Computed properties of Ti2CoCu (Fm-3m)

The starting structure is a calculated one from the Alexandria database (agm002322186).

The geometry is from r2SCAN (our DFT code, 500 eV cutoff) under symmetry constraints. Single-point runs followed with the hybrid HSE06 (our DFT code). Values from PBEsol (our DFT code) and the machine-learned potential PET-OMat-S follow a separate relaxation.

Computing times, on virtual CPUs of a shared AMD EPYC server
Method | k-points | One run
r2SCAN (our DFT code) | 12×12×12 | 24 s on 1 CPU
r2SCAN (VASP) | 12×12×12 | not given
PBEsol (our DFT code) | 12×12×12 | 16 s on 1 CPU
r2SCAN (our DFT code, second run) | 12×12×12 | 16 s on 1 CPU
HSE06 (our DFT code) | 11×11×11 | 63 s on 8 CPUs
PET-OMat-S | n/a | under 1 s on 1 CPU
One run is the wall time to compute the 4-atom cell from scratch, at fixed geometry with those k-points, plus any analysis of its bands, orbitals and charges, which differs between methods.

The properties listed below are for a state with no moment on Co. The Fermi velocity is from interpolated bands, which at times puts it 10 to 20% too low. HSE06 tends to make a metal's bands too wide and its moments too large, so a GGA is often nearer to measurement. The density of states is a broadened average over interpolated bands, and can be 20% or more from the value at the Fermi level itself.

The crystal is cubic (Fm-3m). Its primitive cell in extended XYZ format, in Å:
4
Lattice="0 3.0013 3.0013 3.0013 0 3.0013 3.0013 3.0013 0" pbc="T T T"
Ti 1.501 1.501 1.501
Ti 4.502 4.502 4.502
Co 0 0 0
Cu 3.001 3.001 3.001

At 0 K, PBEsol finds no imaginary vibration at the zone centre.

Property | r2SCAN | HSE06 | PBEsol | PET-OMat-S
Formation energy (eV/atom) | −0.155 | n/a | −0.219 | −0.203
Volume per atom (Å³) | 13.52 | n/a | 13.27 | 13.74
Bulk modulus (GPa) | n/a | n/a | 172 | 146
Density of states at E_F (states/eV per atom) | 1.04 | 0.60 | 1.13 | n/a
Shear modulus (GPa) | n/a | n/a | 35 | 30
Debye temperature from elasticity (K) | n/a | n/a | 324 | 300
Highest phonon at Γ (cm⁻¹) | n/a | n/a | 264 | 253
Mean Fermi velocity (10⁵ m/s) | 2.6 | 2.8 | 2.6 | n/a

It has no band gap in r2SCAN, and the states at the Fermi level are mainly Ti d and Co d. It has none in HSE06 either.